Crystal record: CuHg2GaSe4 (Aem2)

CuHg2GaSe4 was modelled from CuHg2GaSe4 (I-4) by rearranging the Cu and Hg atoms into a pattern of space group Aem2.

Structure relaxed by r2SCAN in the program VASP. Also run on that structure: the hybrid HSE06 (VASP). Relaxed separately: PBEsol (GPAW).

Computing times, on virtual CPUs of a shared Intel Xeon server
Method | k-points | One run
r2SCAN (VASP) | 4×4×3 | not given
r2SCAN (GPAW) | 4×4×3 | 3.3 min on 8 CPUs
PBEsol (GPAW) | 4×4×3 | 2.5 min on 6 CPUs
mBEEF (VASP) | 4×4×3 | not given
SOGGA11-X (VASP) | 2×2×2 | not given
HSE06 (VASP) | 2×2×2 | not given
One run is the wall time to compute the 16-atom cell from scratch, at fixed geometry with those k-points, plus any analysis of its bands, orbitals and charges, which differs between methods.

Spin-orbit coupling is left out of the properties listed below, though the crystal holds Hg.

The crystal is orthorhombic (Aem2). Its primitive cell in POSCAR format:
CuHg2GaSe4
1.0
-2.9484 -2.9484 -5.783
-2.9484 -2.9484 5.783
-5.9631 5.9631 0
Cu Hg Ga Se
2 4 2 8
Direct
0.9924 0.0076 0
0.4924 0.5076 0
0.512 0.488 0.5
0.012 0.988 0.5
0.5012 0.9988 0.7728
0.0012 0.4988 0.2272
0.5008 0.9992 0.2392
0.0008 0.4992 0.7608
0.6025 0.3593 0.2259
0.1025 0.8593 0.7741
0.1389 0.3611 0.9763
0.6116 0.8884 0.4852
0.6407 0.3975 0.7741
0.1407 0.8975 0.2259
0.6389 0.8611 0.0237
0.1116 0.3884 0.5148

Property | Method and value
Band gap (eV) | r2SCAN gives 0.00, HSE06 gives 0.35, PBEsol gives 0.00
Formation energy (eV/atom) | r2SCAN gives −0.402, PBEsol gives −0.339
Volume per atom (Å³) | r2SCAN gives 25.42, PBEsol gives 25.06

It has no band gap in r2SCAN. SOGGA11-X typically makes a semiconductor's gap 1.6 eV too wide. The hybrid SOGGA11-X in the program VASP disagrees on the band gap, giving 2.16 eV. mBJ in the program VASP has no result, as it failed a test of convergence.

At 0 K, the machine-learned potential PET-OMat-S finds no imaginary vibration at the zone centre. In r2SCAN another ordering, of space group C2, lies 6 meV/atom lower.